Relaxed structures: PtMoTe4

One point defect at a time was put into PtMoTe4: Te vacancy (next to 3 Mo); Pt-on-Te antisite (next to 3 Mo). The perfect cell has 24 atoms. Its lattice was held, and the atoms relaxed.

A neutral Te vacancy (next to 3 Mo) in PtMoTe4 (P-6m2), 24-atom cell, relaxed in rev-vdW-DF2 (VASP):
{"group": "P3m1", "cell": {"a": 7.296, "c": 13.269}, "sites": [["Mo", "1a", 0, 0, 0.5014], ["Mo", "3d", 0.0039, 0.5019, 0.5018], ["Pt", "1b", "1/3", "2/3", 0.996], ["Pt", "3d", 0.3356, 0.1678, 0.9989], ["Te", "1a", 0, 0, 0.1275], ["Te", "1a", 0, 0, 0.8719], ["Te", "1b", "1/3", "2/3", 0.6318], ["Te", "3d", 0.0032, 0.5016, 0.1289], ["Te", "3d", 0.3327, 0.1663, 0.3682], ["Te", "3d", 0.3386, 0.1693, 0.6336], ["Te", "3d", 0.5005, 0.001, 0.8702]]}

A neutral Pt-on-Te antisite (next to 3 Mo) in PtMoTe4 (P-6m2), 24-atom cell, relaxed in rev-vdW-DF2 (VASP):
{"group": "P3m1", "cell": {"a": 7.296, "c": 13.269}, "sites": [["Mo", "1a", 0, 0, 0.4935], ["Mo", "3d", 0.0058, 0.5029, 0.4933], ["Pt", "1b", "1/3", "2/3", 0.0009], ["Pt", "1b", "1/3", "2/3", 0.363], ["Pt", "3d", 0.3347, 0.1673, 0.0065], ["Te", "1a", 0, 0, 0.1322], ["Te", "1a", 0, 0, 0.8774], ["Te", "1b", "1/3", "2/3", 0.628], ["Te", "3d", 0.0114, 0.5057, 0.137], ["Te", "3d", 0.3334, 0.1667, 0.3615], ["Te", "3d", 0.3376, 0.1688, 0.627], ["Te", "3d", 0.502, 0.0041, 0.8763]]}
